Crystal record: CsRb2Fe2F7 (I4/mmm)

The starting structure is that of RbK2Mn2F7 (I4/mmm), with Mn replaced by Fe, Rb replaced by Cs, and K replaced by Rb.

VASP relaxed the atoms and the lattice in PBE+U, with PBE PAW potentials (F, Fe_pv, Rb_sv, Cs_sv), a 520 eV cutoff, Gaussian smearing of 0.05 eV, U = 5.3 eV on Fe d and 4×4×4 k-points along the computed cell's own vectors. r2SCAN was run once at that geometry, with no U, from the same starting spins. The spins are collinear and spin–orbit coupling is left out, so no moment has an orbital part. An atom's moment is the part within a sphere round it, so the atoms' moments needn't add up to the cell's. In a test, such moments on V to Ni lay typically 0.2 to 0.4 μB from measured ordered moments. In a test, a search of spin orders like the one below ended with antiparallel spins for three in four known antiferromagnets, and with parallel ones for seven in eight ferromagnets.

Computing times, on virtual CPUs of a shared Intel Xeon server
Method | k-points | Work | Runs | Total CPU time
PBE+U (VASP) | 4×4×4 | 1 cell of 24 atoms, relaxed | 9 | 6.3 h
r2SCAN (VASP) | 4×4×4 | 1 cell of 24 atoms, fixed geometry | 1 | 2.3 h
A total includes any relaxation, mostly from another method's geometry, and further runs for band edges, spin states, other properties or references, whose cells and meshes can differ.

The PBE+U formation energy is against the pure elements, each relaxed by the same method but with no U on Fe. It includes the fitted corrections of Wang et al. (2021) that the Materials Project uses: −0.462 eV for each F and −2.256 eV for each Fe. In a test on known compounds, such values lay typically 0.05 eV per atom from measured enthalpies, and over 0.18 in one case of ten. It doesn't show whether the crystal is stable against other compounds.

The crystal is tetragonal (I4/mmm). Its 24-atom cell in JSON:
{"lattice_angstrom": [[4.3524, 4.3524, 0.0], [-4.3524, 4.3524, 0.0], [-2.1762, 2.1762, 11.0849]], "species": ["F", "F", "F", "F", "F", "F", "F", "F", "F", "F", "F", "F", "F", "F", "Fe", "Fe", "Fe", "Fe", "Rb", "Rb", "Rb", "Rb", "Cs", "Cs"], "fractional": [[0.75, 0.8471, 0.8057], [0.25, 0.8471, 0.8057], [0.5, 0.3125, 0.3749], [0.5, 0.6875, 0.6251], [0.0, 0.0, 0.0], [0.75, 0.1529, 0.1943], [0.25, 0.1529, 0.1943], [0.25, 0.3471, 0.8057], [0.75, 0.3471, 0.8057], [0.0, 0.8125, 0.3749], [0.0, 0.1875, 0.6251], [0.5, 0.5, 0.0], [0.25, 0.6529, 0.1943], [0.75, 0.6529, 0.1943], [0.5, 0.5961, 0.8078], [0.5, 0.4039, 0.1922], [0.0, 0.0961, 0.8078], [0.0, 0.9039, 0.1922], [0.5, 0.1842, 0.6316], [0.5, 0.8158, 0.3684], [0.0, 0.6842, 0.6316], [0.0, 0.3158, 0.3684], [0.5, 0.0, 0.0], [0.0, 0.5, 0.0]]}

Spin moments in μB, in the same order of atoms:
PBE+U: 0.00 0.00 −0.03 0.03 0.00 0.00 0.00 0.00 0.00 0.03 −0.03 0.00 0.00 0.00 3.77 −3.77 −3.77 3.77 0.00 0.00 0.00 0.00 0.00 0.00
r2SCAN: 0.00 0.00 −0.05 0.05 0.00 0.00 0.00 0.00 0.00 0.05 −0.05 0.00 0.00 0.00 3.68 −3.68 −3.68 3.68 0.00 0.00 0.00 0.00 0.00 0.00

Net spin moment of the 24-atom cell: PBE+U gives 0.00 μB, r2SCAN gives 0.00 μB
Formation energy: PBE+U gives −2.809 eV/atom
Volume: PBE+U gives 17.50 Å³ per atom

In PBE+U the state given has antiparallel spins that cancel, and a gap at the computed k-points. Its spins started with sizes of 5 μB on Fe. The cell was doubled to hold this order. The crystal was first relaxed from a start with parallel spins, and two other patterns of signs were then tried at that geometry. The lower lay 15 meV per atom of Fe below the first state, so it was relaxed in its turn and is the one given. The first had parallel spins, with a net moment of 16.00 μB for this cell. An order that wasn't tried may lie lower. The relaxation kept the symmetry of the atoms and their starting spins. Any distortions of under 0.02 Å were then averaged out.